Relaxed structures: LaMn2Ge2

One point defect at a time was put into LaMn2Ge2: Ge vacancy; La vacancy. The perfect cell has 25 atoms. Its lattice was held, and the atoms relaxed.

A neutral Ge vacancy in LaMn2Ge2 (I4/mmm), 25-atom cell, spin-polarized, relaxed in PBE (GPAW):
{"group": "I4", "cell": {"a": 9.069, "c": 11.127}, "sites": [["Ge", "2a", 0, 0, 0.6361], ["Ge", "8c", 0.0981, 0.6972, 0.1236], ["Ge", "8c", 0.1017, 0.6975, 0.8734], ["La", "2a", 0, 0, 0.9981], ["La", "8c", 0.0987, 0.7051, 0.5008], ["Mn", "4b", 0, 0.5, 0.2496], ["Mn", "8c", 0.0987, 0.1941, 0.2486], ["Mn", "8c", 0.1008, 0.2056, 0.7521]]}

A neutral La vacancy in LaMn2Ge2 (I4/mmm), 25-atom cell, spin-polarized, relaxed in PBE (GPAW):
{"group": "I4/m", "cell": {"a": 9.069, "c": 11.127}, "sites": [["Ge", "4e", 0, 0, 0.3744], ["Ge", "16i", 0.0981, 0.705, 0.1273], ["La", "8h", 0.101, 0.6968, 0.5], ["Mn", "4d", 0, 0.5, 0.25], ["Mn", "16i", 0.1, 0.2002, 0.2526]]}
